Computed properties of CoPtAl2 (P21)

The starting structure is that of PtAl (P2_13), with half of the Pt replaced by Co in one ordered arrangement.

Method
The geometry is from PBEsol (VASP, 450 eV cutoff) under symmetry constraints. Values from the machine-learned potential MACE-MPA-0 follow a separate relaxation.

Computing times, on virtual CPUs of a shared Intel Xeon server
Method | k-points | One run
PBEsol (VASP) | 8×8×8 | 3.2 min on 4 CPUs
MACE-MPA-0 | n/a | under 1 s on 1 CPU
One run is the wall time to compute the 8-atom cell from scratch, at fixed geometry with those k-points, plus any analysis of its bands, orbitals and charges, which differs between methods.

The density of states is a broadened average over interpolated bands, and can be 20% or more from the value at the Fermi level itself. Bulk CoPtAl2 was computed with parallel spins. At its relaxed geometry under PBEsol, the lower of two antiparallel starts ends within 15 meV per magnetic atom, so the true order is left open.

Structure
The crystal is monoclinic (P21). Its primitive cell in POSCAR format:
CoPtAl2
1.0
4.7238 0 -0.021
0 4.7484 0
-0.021 0 4.7132
Al Co Pt
4 2 2
Direct
0.6057 0.1552 0.8519
0.3943 0.6552 0.1481
0.0894 0.8489 0.6724
0.9106 0.3489 0.3276
0.8951 0.8544 0.1467
0.1049 0.3544 0.8533
0.3919 0.1415 0.3515
0.6081 0.6415 0.6485

Properties
Property | PBEsol | MACE-MPA-0
Formation energy (eV/atom) | −0.729 | −0.753
Spin moment per atom (μB) | 0.14 | n/a
Volume per atom (Å³) | 13.21 | 13.48
Bulk modulus (GPa) | n/a | 172
Density of states at E_F (states/eV per atom) | 0.67 | n/a

It has no band gap in PBEsol, and the states at the Fermi level are mainly Co d. The force field EAM has no result, as it relaxes the parent to another structure.

Stability
At 0 K, MACE-MPA-0 finds no imaginary vibration in a supercell of 64 atoms.